Relaxed structures: HfZrO4

Biaxial strain was applied to HfZrO4 in the (001) plane. Positive strain is tensile. Indices refer to the conventional cell of the ordered crystal (Pc). The atoms and the rest of the lattice relaxed, so that the only stress is the imposed one.

HfZrO4 (Pc), -1% biaxial strain in the (001) plane, relaxed in PBEsol (VASP):
{"group": "Pc", "cell": {"a": 4.997, "b": 4.976, "c": 5.268, "beta": 90.15}, "sites": [["Hf", "2a", 0.7558, 0.2694, 0.0352], ["O", "2a", 0.0046, 0.4574, 0.7667], ["O", "2a", 0.123, 0.0782, 0.1261], ["O", "2a", 0.5088, 0.4583, 0.7367], ["O", "2a", 0.626, 0.0713, 0.3666], ["Zr", "2a", 0.2558, 0.2678, 0.4687]]}

HfZrO4 (Pc), -0.5% biaxial strain in the (001) plane, relaxed in PBEsol (VASP):
{"group": "Pc", "cell": {"a": 5.023, "b": 5.001, "c": 5.249, "beta": 90.17}, "sites": [["Hf", "2a", 0.7567, 0.269, 0.0347], ["O", "2a", 0.0061, 0.4588, 0.7673], ["O", "2a", 0.1205, 0.0763, 0.1274], ["O", "2a", 0.5103, 0.4597, 0.7362], ["O", "2a", 0.6235, 0.0694, 0.365], ["Zr", "2a", 0.2569, 0.2671, 0.4693]]}

HfZrO4 (Pc), +0.5% biaxial strain in the (001) plane, relaxed in PBEsol (VASP):
{"group": "Pc", "cell": {"a": 5.073, "b": 5.052, "c": 5.212, "beta": 90.22}, "sites": [["Hf", "2a", 0.7584, 0.2681, 0.0338], ["O", "2a", 0.0087, 0.4615, 0.7688], ["O", "2a", 0.116, 0.0729, 0.1299], ["O", "2a", 0.513, 0.4624, 0.7349], ["O", "2a", 0.6191, 0.066, 0.3622], ["Zr", "2a", 0.2589, 0.2659, 0.4704]]}

HfZrO4 (Pc), +1% biaxial strain in the (001) plane, relaxed in PBEsol (VASP):
{"group": "Pc", "cell": {"a": 5.098, "b": 5.077, "c": 5.194, "beta": 90.24}, "sites": [["Hf", "2a", 0.759, 0.2678, 0.0334], ["O", "2a", 0.0098, 0.4627, 0.7694], ["O", "2a", 0.1142, 0.0715, 0.131], ["O", "2a", 0.5142, 0.4635, 0.7344], ["O", "2a", 0.6172, 0.0646, 0.3609], ["Zr", "2a", 0.2596, 0.2653, 0.4709]]}

HfZrO4 (Pc), +1% biaxial strain in the (001) plane, other dimensions held, relaxed in PBEsol (VASP):
{"group": "Pc", "cell": {"a": 5.098, "b": 5.077, "c": 5.23, "beta": 90.2}, "sites": [["Hf", "2a", 0.7595, 0.2675, 0.0336], ["O", "2a", 0.0098, 0.4636, 0.7712], ["O", "2a", 0.1136, 0.0704, 0.1316], ["O", "2a", 0.5141, 0.4642, 0.7326], ["O", "2a", 0.6168, 0.0636, 0.3603], ["Zr", "2a", 0.2601, 0.2652, 0.4707]]}
